Relaxed structures: Y8ZnAl2

In Y8ZnAl2, one Y atom in 24 (next to 2 Al, 10 Y and 1 Zn) was replaced by Sr, La or Lu. All runs used one cell of 33 atoms, in which the atoms and the lattice relaxed.

Y8ZnAl2 (P-1), relaxed in r2SCAN:
{"group": "P-1", "cell": {"a": 5.087, "b": 6.738, "c": 9.599, "alpha": 75.96, "beta": 74.64, "gamma": 89.99}, "sites": [["Al", "2i", 0.3146, 0.2592, 0.371], ["Y", "2i", 0.093, 0.4603, 0.8138], ["Y", "2i", 0.1559, 0.9697, 0.6879], ["Y", "2i", 0.2934, 0.6985, 0.4135], ["Y", "2i", 0.4785, 0.2215, 0.0427], ["Zn", "1a", 0, 0, 0]]}

Y8ZnAl2 (P-1), relaxed in PBEsol:
{"group": "P-1", "cell": {"a": 5.035, "b": 6.628, "c": 9.408, "alpha": 76.44, "beta": 74.49, "gamma": 89.99}, "sites": [["Al", "2i", 0.3133, 0.2587, 0.3737], ["Y", "2i", 0.0939, 0.461, 0.8121], ["Y", "2i", 0.1557, 0.9677, 0.6884], ["Y", "2i", 0.2947, 0.7012, 0.4107], ["Y", "2i", 0.4791, 0.2258, 0.0416], ["Zn", "1a", 0, 0, 0]]}

Sr substituting for Y (next to 2 Al, 10 Y and 1 Zn) in Y8ZnAl2 (P-1), 1 in 24, relaxed in r2SCAN:
33
Lattice="1.6251 -5.0996 -6.5722 -9.2842 2.5501 -0.0104 1.6244 10.1988 -6.5721" pbc="T T T"
Y -2.648 5.069 -11.111
Sr -5.038 7.646 -10.184
Y -5.053 2.564 -10.135
Y 0.552 5.098 -9.565
Y -1.723 2.523 -8.539
Y -1.651 7.658 -8.447
Al -3.774 0.007 -8.301
Al -3.739 5.055 -8.192
Al -3.731 10.24 -8.224
Y -6.892 0.013 -8.054
Y -6.879 5.056 -8.029
Y -6.88 10.23 -8.028
Y -4.697 -2.521 -6.823
Y -4.724 2.512 -6.767
Y -4.686 7.66 -6.764
Zn -7.627 7.639 -6.657
Zn 1.605 0.006 -6.566
Y -1.34 0 -6.391
Y -1.306 5.076 -6.346
Y -1.343 10.222 -6.343
Y 0.786 -2.532 -5.159
Y 0.822 7.614 -5.173
Y 0.866 2.562 -5.127
Al -2.24 2.541 -4.893
Al -2.269 7.639 -4.866
Al -2.325 -2.533 -4.826
Y -4.263 0.041 -4.555
Y -4.326 5.087 -4.625
Y -6.695 2.535 -3.573
Y -0.986 0 -3.057
Y -0.975 5.107 -3.027
Y -3.333 2.573 -2.012
Zn -0.042 0.006 -0.115

Sr substituting for Y (next to 2 Al, 10 Y and 1 Zn) in Y8ZnAl2 (P-1), 1 in 24, relaxed in PBEsol:
33
Lattice="1.5737 -5.0503 -6.4632 -9.095 2.5247 -0.0354 1.5744 10.1002 -6.4627" pbc="T T T"
Y -2.639 5.02 -10.955
Y -4.962 2.54 -9.981
Sr -4.958 7.57 -10.025
Y 0.497 5.048 -9.415
Y -1.69 2.5 -8.383
Y -1.629 7.587 -8.318
Al -3.701 0.002 -8.165
Al -3.672 5.009 -8.072
Al -3.667 10.14 -8.102
Y -6.78 0.014 -7.981
Y -6.776 10.126 -7.954
Y -6.774 5.007 -7.947
Y -4.63 -2.501 -6.724
Y -4.649 2.491 -6.684
Y -4.607 7.585 -6.677
Zn -7.487 7.564 -6.561
Zn 1.558 0.004 -6.459
Y -1.323 -0.002 -6.281
Y -1.292 5.034 -6.242
Y -1.329 10.117 -6.233
Y 0.775 -2.509 -5.053
Y 0.804 7.542 -5.066
Y 0.845 2.537 -5.018
Al -2.295 -2.511 -4.768
Al -2.228 2.521 -4.823
Al -2.25 7.564 -4.789
Y -4.265 5.04 -4.568
Y -4.212 0.038 -4.516
Y -6.554 2.51 -3.523
Y -0.99 0 -3.022
Y -0.978 5.057 -2.989
Y -3.251 2.542 -1.96
Zn -0.04 0.006 -0.129

La substituting for Y (next to 2 Al, 10 Y and 1 Zn) in Y8ZnAl2 (P-1), 1 in 24, relaxed in r2SCAN:
33
Lattice="1.6359 -5.0874 -6.5514 -9.2669 2.5438 0.0096 1.6357 10.1746 -6.5514" pbc="T T T"
Y -2.63 5.068 -11.086
Y -5.018 2.551 -10.085
La -5.068 7.623 -10.078
Y 0.635 5.079 -9.545
Y -1.703 2.526 -8.518
Y -1.655 7.639 -8.461
Al -3.759 -0.009 -8.242
Al -3.741 5.063 -8.187
Al -3.753 10.207 -8.187
Y -6.866 0.017 -8.038
Y -6.853 5.063 -7.99
Y -6.862 10.183 -8.024
Y -4.714 -2.524 -6.722
Y -4.694 2.517 -6.732
Y -4.69 7.637 -6.748
Zn 1.643 5.094 -6.583
Zn 1.631 -0.008 -6.539
Y -1.307 -0.007 -6.356
Y -1.298 5.079 -6.334
Y -1.32 10.192 -6.33
Y 0.89 -2.578 -5.123
Y 0.878 2.552 -5.115
Y 0.876 7.654 -5.126
Al -2.238 7.628 -4.855
Al -2.243 -2.533 -4.825
Al -2.225 2.537 -4.85
Y -4.295 5.086 -4.583
Y -4.273 0.02 -4.523
Y -6.67 2.542 -3.52
Y -0.98 0 -3.057
Y -0.968 5.097 -3.017
Y -3.337 2.555 -1.969
Zn -0.052 0.001 -0.152

La substituting for Y (next to 2 Al, 10 Y and 1 Zn) in Y8ZnAl2 (P-1), 1 in 24, relaxed in PBEsol:
33
Lattice="1.5896 -5.0346 -6.4438 -9.0822 2.5166 -0.0093 1.5905 10.0683 -6.4429" pbc="T T T"
Y -2.618 5.014 -10.933
Y -4.926 2.523 -9.93
La -4.982 7.544 -9.918
Y 0.585 5.024 -9.392
Y -1.669 2.499 -8.369
Y -1.625 7.561 -8.323
Al -3.68 -0.014 -8.116
Al -3.672 5.01 -8.066
Al -3.681 10.104 -8.062
Y -6.748 0.017 -7.958
Y -6.743 5.012 -7.893
Y -6.752 10.074 -7.938
Y -4.615 7.559 -6.669
Y -4.637 -2.5 -6.624
Y -4.615 2.489 -6.646
Zn -7.486 7.56 -6.461
Zn 1.588 -0.011 -6.434
Y -1.292 -0.009 -6.245
Y -1.283 5.031 -6.232
Y -1.302 10.081 -6.22
Y 0.877 -2.555 -5.017
Y 0.852 2.521 -5.005
Y 0.857 7.58 -5.011
Al -2.213 -2.511 -4.758
Al -2.212 2.514 -4.78
Al -2.221 7.548 -4.785
Y -4.214 0.017 -4.476
Y -4.24 5.036 -4.539
Y -6.529 2.515 -3.47
Y -0.978 -0.001 -3.016
Y -0.967 5.048 -2.98
Y -3.251 2.525 -1.923
Zn -0.044 0.001 -0.149

Lu substituting for Y (next to 2 Al, 10 Y and 1 Zn) in Y8ZnAl2 (P-1), 1 in 24, relaxed in r2SCAN:
33
Lattice="1.6706 -5.0862 -6.5216 -9.2286 2.5428 0.0683 1.6707 10.1708 -6.5204" pbc="T T T"
Zn -5.873 7.626 -12.897
Y -2.593 5.094 -11.051
Y -4.933 2.529 -9.983
Lu -4.92 7.63 -9.975
Y 0.745 5.086 -9.527
Y -1.633 2.548 -8.462
Y -1.658 7.626 -8.495
Al -3.708 -0.003 -8.181
Al -3.716 5.09 -8.197
Al -3.72 10.167 -8.198
Y -6.809 -0.008 -7.887
Y -6.802 5.1 -7.886
Y -6.811 10.165 -7.885
Y -4.629 -2.552 -6.673
Y -4.624 2.544 -6.681
Y -4.627 7.632 -6.692
Zn -7.556 2.54 -6.45
Zn -7.566 7.631 -6.413
Y -1.259 -0.003 -6.301
Y -1.266 5.096 -6.316
Y -1.261 10.166 -6.322
Y 0.9 2.536 -5.06
Y 0.924 -2.545 -5.041
Y 0.917 7.636 -5.033
Al -2.17 -2.551 -4.821
Al -2.188 2.545 -4.809
Al -2.184 7.634 -4.809
Y -4.258 -0.018 -4.528
Y -4.246 5.091 -4.524
Y -6.596 2.552 -3.469
Y -0.942 -0.005 -2.978
Y -0.943 5.091 -2.992
Y -3.31 2.541 -1.944

Lu substituting for Y (next to 2 Al, 10 Y and 1 Zn) in Y8ZnAl2 (P-1), 1 in 24, relaxed in PBEsol:
33
Lattice="1.6082 -5.0335 -6.4244 -9.0474 2.5161 0.0258 1.6092 10.0664 -6.4236" pbc="T T T"
Zn -5.813 7.548 -12.75
Y -2.616 5.043 -10.93
Y -4.869 2.505 -9.863
Lu -4.859 7.551 -9.856
Y 0.67 5.034 -9.395
Y -1.643 7.546 -8.368
Y -1.621 2.521 -8.334
Al -3.646 -0.002 -8.079
Al -3.649 5.035 -8.09
Al -3.653 10.062 -8.091
Y -6.712 -0.008 -7.834
Y -6.702 5.046 -7.84
Y -6.71 10.061 -7.833
Y -4.567 -2.523 -6.619
Y -4.566 2.517 -6.62
Y -4.564 7.552 -6.631
Zn 1.608 -0.001 -6.425
Zn -7.44 7.551 -6.366
Y -1.263 -0.003 -6.207
Y -1.265 5.043 -6.218
Y -1.26 10.061 -6.228
Y 0.863 2.51 -4.963
Y 0.881 -2.519 -4.947
Y 0.877 7.556 -4.941
Al -2.177 -2.525 -4.77
Al -2.191 2.519 -4.757
Al -2.189 7.557 -4.755
Y -4.217 -0.017 -4.501
Y -4.204 5.038 -4.499
Y -6.472 2.524 -3.447
Y -0.954 5.037 -2.959
Y -0.951 -0.005 -2.946
Y -3.234 2.516 -1.915
